Tetragonal HfIr5Al4 from first principles

The starting structure is a calculated one from the Alexandria database (agm003646999).

r2SCAN: meta-GGA DFT (our DFT code), gave the structure
PBEsol: plane-wave DFT (our DFT code), relaxed for itself
PET-OMat-S: machine-learned potential, relaxed for itself

Computing times, on virtual CPUs of a shared Intel Xeon server
Method | k-points | One run
r2SCAN (our DFT code) | 10×10×2 | 1.7 min on 1 CPU
r2SCAN (VASP) | 10×10×2 | not given
PBEsol (our DFT code) | 10×10×2 | 59 s on 1 CPU
HSE06 (our DFT code) | 10×10×2 | 1.9 min on 4 CPUs
PET-OMat-S | n/a | under 1 s on 1 CPU
One run is the wall time to compute the 10-atom cell from scratch, at fixed geometry with those k-points, plus any analysis of its bands, orbitals and charges, which differs between methods.

The density of states is a broadened average over interpolated bands, and can be 20% or more from the value at the Fermi level itself.

The crystal is tetragonal (P4/mmm). Its primitive cell in extended XYZ format, in Å:
10
Lattice="2.9743 0 0 0 2.9743 0 0 0 15.9991" pbc="T T T"
Al 0 0 3.415
Al 0 0 12.584
Al 0 0 6.478
Al 0 0 9.521
Hf 0 0 0
Ir 1.487 1.487 8
Ir 1.487 1.487 1.926
Ir 1.487 1.487 14.073
Ir 1.487 1.487 4.995
Ir 1.487 1.487 11.005

Property | r2SCAN | PBEsol | PET-OMat-S
Formation energy (eV/atom) | −1.056 | −0.945 | −0.970
Volume per atom (Å³) | 14.15 | 14.06 | 14.43
Bulk modulus (GPa) | n/a | 244 | 224
Density of states at E_F (states/eV per atom) | 0.17 | 0.21 | n/a
Shear modulus (GPa) | n/a | 124 | 108
Debye temperature from elasticity (K) | n/a | 399 | 374
Highest phonon at Γ (cm⁻¹) | n/a | 448 | 424

It has no band gap in r2SCAN, and the states at the Fermi level are mainly Ir d and Hf d. It has none in HSE06 either.

At 0 K, PBEsol finds no imaginary vibration at the zone centre.